Relaxed structures: GeSnSSe

One point defect at a time was put into GeSnSSe: Se vacancy; Sn vacancy; Ge vacancy. The perfect cell has 28 atoms. Its lattice was held, and the atoms relaxed.

A neutral Se vacancy in GeSnSSe (R3m), 28-atom cell, relaxed in PBEsol:
{"group": "R3", "cell": {"a": 10.532, "c": 19.925}, "sites": [["Ge", "3a", 0, 0, 0.8566], ["Ge", "9b", 0.0507, 0.8145, 0.5235], ["Ge", "9b", 0.141, 0.4275, 0.8583], ["S", "3a", 0, 0, 0.111], ["S", "9b", 0.0235, 0.7659, 0.7838], ["S", "9b", 0.1068, 0.4112, 0.1022], ["Se", "9b", 0.0583, 0.8126, 0.2688], ["Se", "9b", 0.1451, 0.4262, 0.594], ["Sn", "3a", 0, 0, 0.3646], ["Sn", "9b", 0.0568, 0.8197, 0.0317], ["Sn", "9b", 0.1662, 0.45, 0.3616]]}

A neutral Sn vacancy in GeSnSSe (R3m), 28-atom cell, relaxed in PBEsol:
{"group": "R3", "cell": {"a": 10.532, "c": 19.925}, "sites": [["Ge", "3a", 0, 0, 0.1442], ["Ge", "9b", 0.034, 0.7985, 0.8119], ["Ge", "9b", 0.1287, 0.4273, 0.1407], ["S", "3a", 0, 0, 0.3918], ["S", "9b", 0.0427, 0.8023, 0.0599], ["S", "9b", 0.1297, 0.4108, 0.3971], ["Se", "3a", 0, 0, 0.8859], ["Se", "9b", 0.056, 0.8127, 0.5516], ["Se", "9b", 0.1457, 0.427, 0.8811], ["Sn", "9b", 0.0528, 0.8108, 0.3169], ["Sn", "9b", 0.1431, 0.4239, 0.6498]]}
